Crystal record: NbMo3N4 (C2/m)

The starting structure is that of MoN (P6_3/mmc), with 1/4 of the Mo replaced by Nb in one ordered arrangement.

How was it computed?
PBE: plane-wave DFT, gave the structure
PET-MAD-S 1.6: machine-learned potential, relaxed for itself

Computing times, on virtual CPUs of a shared Intel Xeon (Granite Rapids) server
Method | k-points | One run
PBE | 11×11×11 | 3.3 min on 6 CPUs
r2SCAN | 11×11×11 | 1.8 min on 6 CPUs
PET-MAD-S 1.6 | n/a | under 1 s on 1 CPU
One run is the wall time to compute the 16-atom cell from scratch, at fixed geometry with those k-points, plus any analysis of its bands, orbitals and charges, which differs between methods.

A machine-learned potential finds that this structure, once disturbed, distorts and gains at least 8 meV per atom. The density of states is a broadened average over interpolated bands, and can be 20% or more from the value at the Fermi level itself. PBE: This metal's phonons change too much with the k-mesh or smearing to give. The k-mesh alone can make changes of about 3% in the density of states, so its trend here is hardly resolved.

Where are the atoms?
The crystal is monoclinic (C2/m). Its primitive cell in extended XYZ format, in Å:
16
Lattice="0 0 -2.8763 -4.2522 -4.5738 1.4381 -8.2365 4.574 1.4381" pbc="T T T"
N -4.613 -0.215 -1.438
N -6.883 -2.088 0
N -3.619 -2.482 0
N -1.626 0.171 0
N -10.862 -0.171 0
N -8.87 2.482 0
N -5.606 2.088 0
N -7.876 0.215 1.438
Nb -3.602 1.107 0
Nb -8.887 -1.107 0
Mo -6.244 0 0
Mo -2.606 -1.18 -1.438
Mo -5.241 -2.29 -1.438
Mo -9.883 1.18 1.438
Mo 0 0 -1.438
Mo -7.247 2.29 1.438

What is known of its stability?
At 0 K, PBE finds no imaginary vibration at the zone centre, though PET-MAD-S 1.6 finds it unstable, with imaginary vibration at the zone centre (down to 179i cm⁻¹).

What does the calculation predict?
Formation energy (eV/atom): PBE gives −0.542, PET-MAD-S 1.6 gives −0.681
Volume per atom (Å³): PBE gives 10.27, PET-MAD-S 1.6 gives 10.22
Bulk modulus (GPa): PBE gives 338, PET-MAD-S 1.6 gives 286
Density of states within 0.4 eV of E_F (states/eV per atom): PBE gives 0.45

It has no band gap in PBE, and the states at the Fermi level are mainly Mo d.